Relaxed structures: TaFe2Al

Hydrostatic pressure was applied to TaFe2Al. The atoms and the lattice relaxed at each pressure.

TaFe2Al (Fm-3m), relaxed in LDA (Quantum ESPRESSO):
{"group": "Fm-3m", "cell": {"a": 5.794}, "sites": [["Al", "4b", 0, 0, 0.5], ["Fe", "8c", 0.25, 0.25, 0.25], ["Ta", "4a", 0, 0, 0]]}

TaFe2Al (Fm-3m), relaxed in LC-ωPBE (VASP):
{"group": "Fm-3m", "cell": {"a": 5.797}, "sites": [["Al", "4b", 0, 0, 0.5], ["Fe", "8c", 0.25, 0.25, 0.25], ["Ta", "4a", 0, 0, 0]]}

TaFe2Al (Fm-3m), at 4 GPa, relaxed in r2SCAN (VASP):
{"group": "Fm-3m", "cell": {"a": 5.835}, "sites": [["Al", "4b", 0, 0, 0.5], ["Fe", "8c", 0.25, 0.25, 0.25], ["Ta", "4a", 0, 0, 0]]}

TaFe2Al (Fm-3m), at 4 GPa, relaxed in PBEsol (VASP):
{"group": "Fm-3m", "cell": {"a": 5.814}, "sites": [["Al", "4b", 0, 0, 0.5], ["Fe", "8c", 0.25, 0.25, 0.25], ["Ta", "4a", 0, 0, 0]]}

TaFe2Al (Fm-3m), at 4 GPa, relaxed in LDA (Quantum ESPRESSO):
{"group": "Fm-3m", "cell": {"a": 5.765}, "sites": [["Al", "4b", 0, 0, 0.5], ["Fe", "8c", 0.25, 0.25, 0.25], ["Ta", "4a", 0, 0, 0]]}

TaFe2Al (Fm-3m), at 4 GPa, relaxed in LC-ωPBE (VASP):
{"group": "Fm-3m", "cell": {"a": 5.771}, "sites": [["Al", "4b", 0, 0, 0.5], ["Fe", "8c", 0.25, 0.25, 0.25], ["Ta", "4a", 0, 0, 0]]}

TaFe2Al (Fm-3m), at 8 GPa, relaxed in r2SCAN (VASP):
{"group": "Fm-3m", "cell": {"a": 5.806}, "sites": [["Al", "4b", 0, 0, 0.5], ["Fe", "8c", 0.25, 0.25, 0.25], ["Ta", "4a", 0, 0, 0]]}

TaFe2Al (Fm-3m), at 8 GPa, relaxed in PBEsol (VASP):
{"group": "Fm-3m", "cell": {"a": 5.785}, "sites": [["Al", "4b", 0, 0, 0.5], ["Fe", "8c", 0.25, 0.25, 0.25], ["Ta", "4a", 0, 0, 0]]}

TaFe2Al (Fm-3m), at 8 GPa, relaxed in LDA (Quantum ESPRESSO):
{"group": "Fm-3m", "cell": {"a": 5.738}, "sites": [["Al", "4b", 0, 0, 0.5], ["Fe", "8c", 0.25, 0.25, 0.25], ["Ta", "4a", 0, 0, 0]]}

TaFe2Al (Fm-3m), at 8 GPa, relaxed in LC-ωPBE (VASP):
{"group": "Fm-3m", "cell": {"a": 5.746}, "sites": [["Al", "4b", 0, 0, 0.5], ["Fe", "8c", 0.25, 0.25, 0.25], ["Ta", "4a", 0, 0, 0]]}

TaFe2Al (Fm-3m), at 16 GPa, relaxed in r2SCAN (VASP):
{"group": "Fm-3m", "cell": {"a": 5.752}, "sites": [["Al", "4b", 0, 0, 0.5], ["Fe", "8c", 0.25, 0.25, 0.25], ["Ta", "4a", 0, 0, 0]]}

TaFe2Al (Fm-3m), at 16 GPa, relaxed in PBEsol (VASP):
{"group": "Fm-3m", "cell": {"a": 5.732}, "sites": [["Al", "4b", 0, 0, 0.5], ["Fe", "8c", 0.25, 0.25, 0.25], ["Ta", "4a", 0, 0, 0]]}

TaFe2Al (Fm-3m), at 16 GPa, relaxed in LDA (Quantum ESPRESSO):
{"group": "Fm-3m", "cell": {"a": 5.687}, "sites": [["Al", "4b", 0, 0, 0.5], ["Fe", "8c", 0.25, 0.25, 0.25], ["Ta", "4a", 0, 0, 0]]}

TaFe2Al (Fm-3m), at 16 GPa, relaxed in LC-ωPBE (VASP):
{"group": "Fm-3m", "cell": {"a": 5.7}, "sites": [["Al", "4b", 0, 0, 0.5], ["Fe", "8c", 0.25, 0.25, 0.25], ["Ta", "4a", 0, 0, 0]]}
